Relaxed structures: La2ZnSi

In La2ZnSi, every La atom was replaced by Y, Pr, Sm or Lu. Each began in the structure of La2ZnSi, and the atoms and the lattice relaxed within its symmetry.

La2ZnSi (P4/mmm), unstable to distortion according to a learned potential, relaxed in r2SCAN (our DFT code):
{"group": "P4/mmm", "cell": {"a": 5.119, "c": 3.942}, "sites": [["La", "2e", 0, 0.5, 0.5], ["Si", "1c", 0.5, 0.5, 0], ["Zn", "1a", 0, 0, 0]]}

La2ZnSi (P4/mmm), unstable to distortion according to a learned potential, relaxed in HSE06 (our DFT code):
{"group": "P4/mmm", "cell": {"a": 5.144, "c": 3.911}, "sites": [["La", "2e", 0, 0.5, 0.5], ["Si", "1c", 0.5, 0.5, 0], ["Zn", "1a", 0, 0, 0]]}

Y2ZnSi (P4/mmm), relaxed in r2SCAN (our DFT code):
{"group": "P4/mmm", "cell": {"a": 4.868, "c": 3.696}, "sites": [["Si", "1c", 0.5, 0.5, 0], ["Y", "2e", 0, 0.5, 0.5], ["Zn", "1a", 0, 0, 0]]}

Y2ZnSi (P4/mmm), relaxed in HSE06 (our DFT code):
{"group": "P4/mmm", "cell": {"a": 4.848, "c": 3.719}, "sites": [["Si", "1c", 0.5, 0.5, 0], ["Y", "2e", 0, 0.5, 0.5], ["Zn", "1a", 0, 0, 0]]}

Pr2ZnSi (P4/mmm), spin-polarized, unstable to distortion according to a learned potential, relaxed in r2SCAN (our DFT code):
{"group": "P4/mmm", "cell": {"a": 5.009, "c": 3.896}, "sites": [["Pr", "2e", 0, 0.5, 0.5], ["Si", "1c", 0.5, 0.5, 0], ["Zn", "1a", 0, 0, 0]]}

Pr2ZnSi (P4/mmm), spin-polarized, unstable to distortion according to a learned potential, relaxed in HSE06 (our DFT code):
{"group": "P4/mmm", "cell": {"a": 4.987, "c": 3.912}, "sites": [["Pr", "2e", 0, 0.5, 0.5], ["Si", "1c", 0.5, 0.5, 0], ["Zn", "1a", 0, 0, 0]]}

Sm2ZnSi (P4/mmm), spin-polarized, relaxed in r2SCAN (our DFT code):
{"group": "P4/mmm", "cell": {"a": 5.162, "c": 3.675}, "sites": [["Si", "1c", 0.5, 0.5, 0], ["Sm", "2e", 0, 0.5, 0.5], ["Zn", "1a", 0, 0, 0]]}

Sm2ZnSi (P4/mmm), spin-polarized, relaxed in HSE06 (our DFT code):
{"group": "P4/mmm", "cell": {"a": 5.286, "c": 3.79}, "sites": [["Si", "1c", 0.5, 0.5, 0], ["Sm", "2e", 0, 0.5, 0.5], ["Zn", "1a", 0, 0, 0]]}

Lu2ZnSi (P4/mmm), relaxed in r2SCAN (our DFT code):
{"group": "P4/mmm", "cell": {"a": 4.668, "c": 3.672}, "sites": [["Lu", "2e", 0, 0.5, 0.5], ["Si", "1c", 0.5, 0.5, 0], ["Zn", "1a", 0, 0, 0]]}

Lu2ZnSi (P4/mmm), relaxed in HSE06 (our DFT code):
{"group": "P4/mmm", "cell": {"a": 4.734, "c": 3.668}, "sites": [["Lu", "2e", 0, 0.5, 0.5], ["Si", "1c", 0.5, 0.5, 0], ["Zn", "1a", 0, 0, 0]]}

Y2ZnSi (P4/mmm), held on the lattice of La2ZnSi, relaxed in PBEsol (VASP):
{"group": "P4/mmm", "cell": {"a": 5.047, "c": 3.856}, "sites": [["Si", "1c", 0.5, 0.5, 0], ["Y", "2e", 0, 0.5, 0.5], ["Zn", "1a", 0, 0, 0]]}

Y2ZnSi (P4/mmm), held on the lattice of La2ZnSi, relaxed in r2SCAN (our DFT code):
{"group": "P4/mmm", "cell": {"a": 5.119, "c": 3.942}, "sites": [["Si", "1c", 0.5, 0.5, 0], ["Y", "2e", 0, 0.5, 0.5], ["Zn", "1a", 0, 0, 0]]}

Y2ZnSi (P4/mmm), held on the lattice of La2ZnSi, relaxed in HSE06 (our DFT code):
{"group": "P4/mmm", "cell": {"a": 5.145, "c": 3.911}, "sites": [["Si", "1c", 0.5, 0.5, 0], ["Y", "2e", 0, 0.5, 0.5], ["Zn", "1a", 0, 0, 0]]}
